Relaxed structures: Zr3Ga3Al

Films of Zr3Ga3Al were cut with (001) or (100) faces. Each has the bulk's composition, and bare surfaces. Indices refer to the conventional cell of the ordered crystal (C2/m). The in-plane lattice was held at the bulk's, and all atoms relaxed.

Zr3Ga3Al (C2/m), relaxed in PBEsol:
{"group": "C2/m", "cell": {"a": 10.258, "b": 3.939, "c": 13.303, "beta": 108.86}, "sites": [["Al", "4i", 0.2283, 0.5, 0.3817], ["Ga", "4i", 0.0118, 0.5, 0.2225], ["Ga", "4i", 0.1144, 0.5, 0.075], ["Ga", "4i", 0.128, 0.5, 0.5426], ["Zr", "4i", 0.0105, 0, 0.3731], ["Zr", "4i", 0.1111, 0, 0.9249], ["Zr", "4i", 0.24, 0, 0.2257]]}

The (001) surface of Zr3Ga3Al (C2/m), 12.6 Å film, relaxed in r2SCAN:
14
Lattice="3.9716 0 0 -1.9858 5.1614 0 0 0 23.7002" pbc="T T F"
Ga 0 4.435 6.361
Zr 0 1.463 6.593
Ga 1.986 0.82 8.353
Zr 1.986 3.663 8.356
Zr 0 1.492 10.256
Al 0 4.439 10.368
Ga 1.986 3.3 11.302
Ga 1.986 1.027 12.398
Al 1.986 5.05 13.333
Zr 0 2.835 13.444
Zr 1.986 0.665 15.344
Ga 1.986 3.508 15.347
Zr 0 2.864 17.107
Ga 1.986 5.053 17.339

The (001) surface of Zr3Ga3Al (C2/m), 12.6 Å film, relaxed in PBEsol:
14
Lattice="3.9393 0 0 -1.9696 5.1291 0 0 0 23.7002" pbc="T T F"
Ga 0 4.429 6.387
Zr 0 1.5 6.64
Ga 1.97 0.829 8.377
Zr 1.97 3.643 8.373
Zr 0 1.493 10.262
Al 0 4.42 10.369
Ga 1.97 3.275 11.304
Ga 1.97 1.025 12.396
Al 1.97 5.009 13.331
Zr 0 2.807 13.438
Zr 1.97 0.657 15.327
Ga 1.97 3.471 15.323
Zr 0 2.8 17.06
Ga 1.97 5 17.314

The (100) surface of Zr3Ga3Al (C2/m), 9.7 Å film, relaxed in r2SCAN:
28
Lattice="3.9716 0 0 0 13.406 0 0 0 22.5136" pbc="T T F"
Al 0 7.331 6.552
Zr 1.986 9.353 6.708
Ga 0 4.883 7.605
Ga 0 11.054 7.666
Zr 1.986 12.973 7.907
Zr 1.986 6.769 8.706
Ga 0 8.736 8.739
Ga 0 1.287 8.765
Zr 1.986 3.344 8.958
Zr 1.986 10.352 9.925
Ga 0 12.351 9.915
Ga 0 5.192 10.136
Al 0 2.632 10.99
Zr 1.986 0.524 11.066
Zr 0 7.87 11.447
Al 1.986 5.761 11.524
Ga 1.986 3.202 12.377
Ga 1.986 9.449 12.599
Zr 0 11.448 12.589
Zr 0 5.05 13.555
Ga 1.986 7.106 13.749
Zr 0 1.624 13.807
Ga 1.986 13.063 13.775
Zr 0 8.827 14.607
Ga 1.986 10.745 14.847
Ga 1.986 3.511 14.909
Zr 0 12.446 15.806
Al 1.986 1.062 15.962

The (100) surface of Zr3Ga3Al (C2/m), 9.7 Å film, relaxed in PBEsol:
28
Lattice="3.9393 0 0 0 13.3032 0 0 0 22.5136" pbc="T T F"
Al 0 7.277 6.557
Zr 1.97 9.296 6.745
Ga 0 4.823 7.605
Ga 0 10.968 7.7
Zr 1.97 12.868 7.932
Zr 1.97 6.711 8.717
Ga 0 1.281 8.775
Ga 0 8.658 8.759
Zr 1.97 3.309 8.975
Zr 1.97 10.268 9.929
Ga 0 12.255 9.935
Ga 0 5.15 10.125
Al 0 2.612 10.995
Zr 1.97 0.521 11.075
Zr 0 7.809 11.439
Al 1.97 5.718 11.518
Ga 1.97 3.179 12.389
Ga 1.97 9.378 12.579
Zr 0 11.364 12.585
Zr 0 5.02 13.539
Ga 1.97 7.048 13.739
Zr 0 1.618 13.797
Ga 1.97 12.975 13.754
Zr 0 8.765 14.581
Ga 1.97 10.665 14.814
Ga 1.97 3.507 14.909
Zr 0 12.337 15.769
Al 1.97 1.053 15.957
